Relaxed structures: VB2

Superlattices of VB2 and WB2 were built with (10-10) interfaces. Each has n planes of V and then n of W, and n was varied. Each stands free: its atoms and lattice relaxed, so the two kinds of layer share one in-plane lattice. The two pure crystals are given unstrained, in the same structure.

VB2 (P6/mmm), relaxed in r2SCAN:
{"group": "P6/mmm", "cell": {"a": 2.985, "c": 3.013}, "sites": [["B", "2d", "1/3", "2/3", 0.5], ["V", "1a", 0, 0, 0]]}

VB2 (P6/mmm), relaxed in HSE06:
{"group": "P6/mmm", "cell": {"a": 2.975, "c": 2.982}, "sites": [["B", "2d", "1/3", "2/3", 0.5], ["V", "1a", 0, 0, 0]]}

VWB4 (Pmmm), 1 + 1 superlattice, relaxed in PBEsol:
{"group": "Pmmm", "cell": {"a": 3.024, "b": 3.107, "c": 5.238}, "sites": [["B", "2r", 0, 0.5, 0.3375], ["B", "2t", 0.5, 0.5, 0.1719], ["V", "1d", 0.5, 0, 0.5], ["W", "1a", 0, 0, 0]]}

VWB4 (Pmmm), 1 + 1 superlattice, relaxed in HSE06:
{"group": "Pmmm", "cell": {"a": 3.026, "b": 3.094, "c": 5.241}, "sites": [["B", "2r", 0, 0.5, 0.3378], ["B", "2t", 0.5, 0.5, 0.1721], ["V", "1d", 0.5, 0, 0.5], ["W", "1a", 0, 0, 0]]}

VWB4 (Pmma), 2 + 2 superlattice, relaxed in PBEsol:
{"group": "Pmma", "cell": {"a": 3.023, "b": 3.111, "c": 10.476}, "sites": [["B", "2f", 0.25, 0.5, 0.2974], ["B", "2f", 0.25, 0.5, 0.4603], ["B", "2f", 0.25, 0.5, 0.7853], ["B", "2f", 0.25, 0.5, 0.9568], ["V", "2e", 0.25, 0, 0.624], ["W", "2e", 0.25, 0, 0.1294]]}

VWB4 (Pmma), 2 + 2 superlattice, relaxed in HSE06:
{"group": "Pmma", "cell": {"a": 3.027, "b": 3.095, "c": 10.479}, "sites": [["B", "2f", 0.25, 0.5, 0.2978], ["B", "2f", 0.25, 0.5, 0.4605], ["B", "2f", 0.25, 0.5, 0.7849], ["B", "2f", 0.25, 0.5, 0.9566], ["V", "2e", 0.25, 0, 0.6247], ["W", "2e", 0.25, 0, 0.1302]]}

WB2 (P6/mmm), unstable to distortion according to a learned potential, relaxed in r2SCAN:
{"group": "P6/mmm", "cell": {"a": 3.006, "c": 3.354}, "sites": [["B", "2d", "1/3", "2/3", 0.5], ["W", "1a", 0, 0, 0]]}

WB2 (P6/mmm), unstable to distortion according to a learned potential, relaxed in HSE06:
{"group": "P6/mmm", "cell": {"a": 2.999, "c": 3.342}, "sites": [["B", "2d", "1/3", "2/3", 0.5], ["W", "1a", 0, 0, 0]]}
